Relaxed structures: InGaSe2

In a sheet of InGaSe2, every Se atom was replaced by S or Te. Each began in the structure of InGaSe2, and the atoms and the in-plane lattice relaxed within its symmetry.

A sheet of InGaSe2, relaxed in PW91 (VASP):
8
Lattice="3.9323 0 0 0 6.8402 0 0 0 18.1347" pbc="T T F"
Se 1.966 1.203 6.497
Se 0 4.504 6.534
Ga 1.966 3.401 7.642
In 0 0.014 7.858
In 1.966 3.434 10.292
Ga 0 6.821 10.508
Se 1.966 1.084 11.616
Se 0 4.623 11.653

A sheet of InGaS2, relaxed in PW91 (VASP):
8
Lattice="3.7497 0 0 0 6.5332 0 0 0 17.9159" pbc="T T F"
S 1.875 1.155 6.468
S 0 4.298 6.507
Ga 1.875 3.244 7.507
In 0 0.016 7.754
In 1.875 3.282 10.162
Ga 0 6.511 10.409
S 1.875 1.031 11.408
S 0 4.421 11.448

A sheet of InGaTe2, relaxed in PW91 (VASP):
8
Lattice="4.2469 0 0 0 7.3733 0 0 0 18.5499" pbc="T T F"
Te 2.123 1.29 6.598
Te 0 4.86 6.632
Ga 2.123 3.673 7.858
In 0 0.01 8.046
In 2.123 3.697 10.504
Ga 0 7.359 10.692
Te 2.123 1.173 11.918
Te 0 4.977 11.952

A sheet of InGaS2, held on the lattice of InGaSe2, relaxed in PW91 (VASP):
8
Lattice="3.9323 0 0 0 6.8401 0 0 0 18.1347" pbc="T T F"
S 1.966 1.238 6.667
S 0 4.471 6.726
Ga 1.966 3.394 7.669
In 0 0.019 7.82
In 1.966 3.439 10.329
Ga 0 6.814 10.48
S 1.966 1.051 11.423
S 0 4.658 11.482
